Relaxed structures: TaNb2C3

Films of TaNb2C3 with (10-10) faces were cut to different thicknesses. Each has the bulk's composition, and bare surfaces. Indices refer to the conventional cell of the ordered crystal (P-3m1). On the cubic axes of the simpler crystal in which Nb and Ta aren't told apart, (10-10) is of the type {211}. The in-plane lattice was held at the bulk's, and all atoms relaxed.

The (10-10) surface of TaNb2C3 (P-3m1), 5.5 Å film, relaxed in PBE (GPAW):
12
Lattice="3.1647 0 0 0 7.7594 0 0 0 17.5725" pbc="T T F"
C 0 5.095 6.633
Nb 0 1.346 6.767
C 1.582 0.12 7.358
Ta 1.582 4.033 7.424
Nb 0 6.499 8.135
C 0 2.588 8.37
C 1.582 5.172 9.203
Nb 1.582 1.26 9.438
Ta 0 3.727 10.149
C 0 7.64 10.215
Nb 1.582 6.413 10.805
C 1.582 2.665 10.94

The (10-10) surface of TaNb2C3 (P-3m1), 8.2 Å film, relaxed in PBE (GPAW):
18
Lattice="3.1647 0 0 0 7.7594 0 0 0 20.316" pbc="T T F"
C 0 5.085 6.652
Nb 0 1.311 6.758
C 1.582 0.097 7.356
Ta 1.582 4.01 7.43
Nb 0 6.472 8.206
C 0 2.564 8.341
C 1.582 5.151 9.198
Nb 1.582 1.298 9.372
C 0 0 10.158
Ta 0 3.88 10.158
Nb 1.582 6.461 10.944
C 1.582 2.609 11.118
C 0 5.195 11.975
Nb 0 1.287 12.11
Ta 1.582 3.75 12.886
C 1.582 7.663 12.96
Nb 0 6.449 13.558
C 0 2.674 13.664

The (10-10) surface of TaNb2C3 (P-3m1), 11.0 Å film, relaxed in PBE (GPAW):
24
Lattice="3.1647 0 0 0 7.7594 0 0 0 23.0595" pbc="T T F"
Nb 0 1.303 6.74
C 0 5.095 6.656
C 1.582 0.082 7.338
Ta 1.582 4.014 7.422
Nb 0 6.474 8.223
C 0 2.576 8.33
C 1.582 5.15 9.214
Nb 1.582 1.28 9.325
Ta 0 3.838 10.138
C 0 7.745 10.161
Nb 1.582 6.486 11.026
C 1.582 2.608 11.093
Nb 0 1.273 12.034
C 0 5.152 11.967
C 1.582 0.014 12.899
Ta 1.582 3.921 12.921
Nb 0 6.479 13.734
C 0 2.609 13.846
C 1.582 5.184 14.729
Nb 1.582 1.286 14.837
Ta 0 3.746 15.637
C 0 7.678 15.722
Nb 1.582 6.457 16.319
C 1.582 2.665 16.403
